Relaxed structures: LiAg2CuSe2

In LiAg2CuSe2, every Ag atom was replaced by Na, K or Au. Each began in the structure of LiAg2CuSe2, and the atoms and the lattice relaxed within its symmetry.

LiAu2CuSe2 (P-6m2), held on the lattice of LiAg2CuSe2, relaxed in PBEsol (Quantum ESPRESSO):
{"group": "P-6m2", "cell": {"a": 4.422, "c": 5.777}, "sites": [["Au", "2i", "2/3", "1/3", 0.2495], ["Cu", "1c", "1/3", "2/3", 0], ["Li", "1b", 0, 0, 0.5], ["Se", "1a", 0, 0, 0], ["Se", "1d", "1/3", "2/3", 0.5]]}
